Co4Pt2Ni2Al3Si (Fmm2)

This crystal was built from Co2PtNiSi2 (C222; itself made from Pt2Si by substitution) by replacing 75% of the Si by Al in an ordered pattern.

PBEsol: plane-wave DFT, gave the structure
PET-OMat-S: machine-learned potential, relaxed for itself

Computing times, on virtual CPUs of a shared AMD EPYC server
Method | k-points | One run
PBEsol | 7×7×7 | 1.8 min on 2 CPUs
r2SCAN | 7×7×7 | 2.4 min on 2 CPUs
PET-OMat-S | n/a | under 1 s on 1 CPU
One run is the wall time to compute the 12-atom cell from scratch, at fixed geometry with those k-points, plus any analysis of its bands, orbitals and charges, which differs between methods.

The density of states is a broadened average over interpolated bands, and can be 20% or more from the value at the Fermi level itself. Bulk Co4Pt2Ni2Al3Si was computed with parallel spins. At its relaxed geometry under PBEsol, one antiparallel start ends within 15 meV per magnetic atom, so the true order is left open.

Property | PBEsol | PET-OMat-S
Formation energy (eV/atom) | −0.116 | −0.162
Spin moment per atom (μB) | 0.14 | n/a
Volume per atom (Å³) | 13.55 | 14.06
Bulk modulus (GPa) | 158 | 143
Density of states within 0.4 eV of E_F (states/eV per atom) | 1.09 | n/a
Shear modulus (GPa) | 27 | 25
Debye temperature from elasticity (K) | 248 | 244

It has no band gap in PBEsol, and the states at the Fermi level are mainly Co d. With 9×9×9 k-points in place of 7×7×7, PBEsol gives a spin moment per atom of 0.11 μB.

At 0 K, PBEsol finds no imaginary vibration at the zone centre. Its PBEsol energy of mixing from Co2PtNiSi2 and Co2PtNiAl2 in the P-4m2 structure is −7 meV/atom.

Orthorhombic, Fmm2 (No. 42), with a = 7.629 Å, b = 7.808 Å, c = 10.922 Å
Al 4a (0, 0, 0.1412), 8b (1/4, 1/4, 0.3688)
Si 4a (0, 0, 0.6223)
Co 8d (0.267, 0, 0.2481), 8c (0, 0.252, 0.0071)
Ni 8c (0, 0.262, 0.2442)
Pt 8d (0.254, 0, 1/2)